Relaxed structures: LiMnO2

Biaxial strain was applied to LiMnO2 in the (001) plane. Positive strain is tensile. The atoms and the rest of the lattice relaxed, so that the only stress is the imposed one.

LiMnO2 (P-1), -1.5% biaxial strain in the (001) plane, spin-polarized, relaxed in PBE (VASP):
{"group": "P-1", "cell": {"a": 2.756, "b": 3.057, "c": 5.099, "alpha": 80.29, "beta": 74.53, "gamma": 63.44}, "sites": [["Li", "1h", 0.5, 0.5, 0.5], ["Mn", "1a", 0, 0, 0], ["O", "2i", 0.2737, 0.2173, 0.2347]]}

LiMnO2 (P-1), -3% biaxial strain in the (001) plane, spin-polarized, relaxed in PBE (VASP):
{"group": "P-1", "cell": {"a": 2.715, "b": 3.011, "c": 5.133, "alpha": 80.12, "beta": 74.82, "gamma": 63.44}, "sites": [["Li", "1h", 0.5, 0.5, 0.5], ["Mn", "1a", 0, 0, 0], ["O", "2i", 0.2745, 0.2142, 0.2368]]}

LiMnO2 (P-1), -4.5% biaxial strain in the (001) plane, spin-polarized, relaxed in PBE (VASP):
{"group": "P-1", "cell": {"a": 2.673, "b": 2.964, "c": 5.167, "alpha": 79.91, "beta": 75.09, "gamma": 63.44}, "sites": [["Li", "1h", 0.5, 0.5, 0.5], ["Mn", "1a", 0, 0, 0], ["O", "2i", 0.2753, 0.211, 0.2386]]}

LiMnO2 (P-1), -4.5% biaxial strain in the (001) plane, other dimensions held, spin-polarized, relaxed in PBE (VASP):
{"group": "P-1", "cell": {"a": 2.673, "b": 2.964, "c": 5.054, "alpha": 80.9, "beta": 74.91, "gamma": 63.44}, "sites": [["Li", "1h", 0.5, 0.5, 0.5], ["Mn", "1a", 0, 0, 0], ["O", "2i", 0.2698, 0.2206, 0.2413]]}
